Computed properties of RbNaSe (F-43m)

RbNaSe was built from RbLiSe (F-43m; itself made from Li2S by substitution) by replacing Li by Na.

Method
Our DFT code relaxed the cell in r2SCAN, with our DFT code's soft PAW datasets, plane waves to 500 eV, Gaussian smearing of 0.02 eV. A copy was also relaxed with the machine-learned potential SevenNet-l3i5 and PBE (VASP).

A machine-learned potential finds that this structure, once disturbed, distorts and gains at least 33 meV per atom.

Properties
Band gap (eV): r2SCAN gives 2.27, PBE gives 1.79
Formation energy (eV/atom): r2SCAN gives −1.151, SevenNet-l3i5 gives −0.976, PBE gives −0.970
Volume per atom (Å³): r2SCAN gives 35.89, SevenNet-l3i5 gives 36.45, PBE gives 36.67
Mean static permittivity: r2SCAN gives 7.7
Harmonic-mean electron mass (m_e): r2SCAN gives 0.304, PBE gives 0.282
Mean electronic permittivity: r2SCAN gives 3.37
Highest TO phonon at Γ (cm⁻¹): r2SCAN gives 124, SevenNet-l3i5 gives 108

In r2SCAN the gap is indirect; the valence edge is mainly Se p.

Stability
At 0 K, r2SCAN finds almost no stiffness against one strain.

Structure
The crystal is cubic (F-43m). Its primitive cell in POSCAR format:
RbNaSe
1.0
0 3.776 3.776
3.776 0 3.776
3.776 3.776 0
Na Se Rb
1 1 1
Direct
0.25 0.25 0.25
0 0 0
0.75 0.75 0.75

Computing times, on virtual CPUs of a shared Intel Xeon (Granite Rapids) server
Method | k-points | One run
r2SCAN (our DFT code) | 7×7×7 | 24 s on 1 CPU
r2SCAN (VASP) | 7×7×7 | not given
PBE (VASP) | 7×7×7 | not given
SCAN (VASP) | 7×7×7 | not given
SevenNet-l3i5 | n/a | under 1 s on 1 CPU
One run is the wall time to compute the 3-atom cell from scratch, at fixed geometry with those k-points, plus any analysis of its bands, orbitals and charges, which differs between methods.